Relaxed structures: TaS2

The amount of Ru in TaS2 was varied, by putting it in place of one Ta atom in cells of 27 and 12 atoms. In each cell the atoms and the lattice relaxed.

Ru substituting for Ta in TaS2 (P-3m1), 11.1% Ru, relaxed in r2SCAN+rVV10:
27
Lattice="5.0462 2.9041 -5.9629 5.0499 -2.9156 5.9615 0.008 -5.8222 -5.9629" pbc="T T T"
S 1.68 -4.885 -7.556
S 5.068 0.983 -7.556
S 5.036 -4.878 -7.457
S 6.74 -1.926 -7.457
S 8.525 -4.925 -7.368
S 3.326 -1.923 -7.423
Ta 6.72 -5.809 -5.96
Ta 5.064 -2.926 -5.991
Ta 8.389 -2.919 -5.96
S 3.343 -3.884 -4.467
S 5.032 -0.958 -4.467
S 6.694 -3.868 -4.433
S 5.023 -4.852 -1.511
S 3.358 -1.942 -1.508
S 6.711 -1.928 -1.511
Ta 6.662 -5.955 -0.014
Ta 5.076 -2.933 0.023
Ta 1.61 -2.77 -0.001
Ta 8.486 -2.796 -0.014
Ru 0.204 -0.121 -0.011
Ta 3.202 -0.014 -0.001
S 6.771 -3.912 1.446
S 5.038 -6.897 1.475
S 3.343 -3.889 1.489
S 5.037 -0.955 1.489
S 8.49 -0.918 1.475
S 1.709 -0.989 1.619

Ru substituting for Ta in TaS2 (P-3m1), 11.1% Ru, relaxed in rVV10:
27
Lattice="5.1125 2.936 -5.9529 5.112 -2.9514 5.9459 0.0136 -5.8956 -5.9529" pbc="T T T"
S 1.717 -4.948 -7.577
S 5.141 0.983 -7.577
S 5.101 -4.937 -7.476
S 6.823 -1.953 -7.476
S 8.638 -4.99 -7.36
S 3.37 -1.949 -7.429
Ta 6.782 -5.877 -5.957
Ta 5.134 -2.967 -5.982
Ta 8.478 -2.94 -5.957
S 3.389 -3.937 -4.435
S 6.78 -3.917 -4.399
S 5.102 -0.971 -4.435
S 5.086 -4.916 -1.535
S 3.404 -1.968 -1.53
S 6.798 -1.951 -1.535
Ta 6.749 -6.044 -0.02
Ta 5.146 -2.974 0.02
Ta 1.635 -2.803 -0.001
Ta 8.606 -2.827 -0.02
Ru 0.223 -0.132 -0.014
Ta 3.243 -0.018 -0.001
S 5.096 -6.983 1.478
S 6.864 -3.966 1.454
S 3.392 -3.938 1.512
S 5.104 -0.973 1.512
S 8.593 -0.926 1.478
S 1.743 -1.009 1.651

Ru substituting for Ta in TaS2 (P-3m1), 25% Ru, relaxed in r2SCAN+rVV10:
12
Lattice="0 -0.0022 5.9371 3.3678 5.7982 -0.0019 -3.3678 5.7982 -0.0019" pbc="T T T"
Ta -1.543 2.746 0.017
Ta 0.103 5.804 0.009
Ru 3.049 5.804 0.009
Ta -1.543 8.861 0.002
S -1.821 4.867 1.302
S 0.057 1.877 1.492
S 0.056 7.749 1.519
S 1.588 4.816 1.632
S 1.588 6.788 4.324
S 0.056 3.856 4.437
S 0.057 9.728 4.464
S -1.821 6.738 4.654

Ru substituting for Ta in TaS2 (P-3m1), 25% Ru, relaxed in rVV10:
12
Lattice="0 -0.0036 5.9296 3.4122 5.87 -0.0032 -3.4122 5.87 -0.0032" pbc="T T T"
Ta -1.56 2.775 0.025
Ta 0.11 5.875 0.008
Ru 3.089 5.875 0.008
S -1.84 4.925 1.32
S 0.058 1.903 1.517
S 0.048 7.848 1.537
S 1.605 4.872 1.653
S 1.605 6.875 4.292
S 0.048 3.9 4.408
S 0.058 9.845 4.429
S -1.84 6.822 4.626
Ta -1.56 8.973 5.921
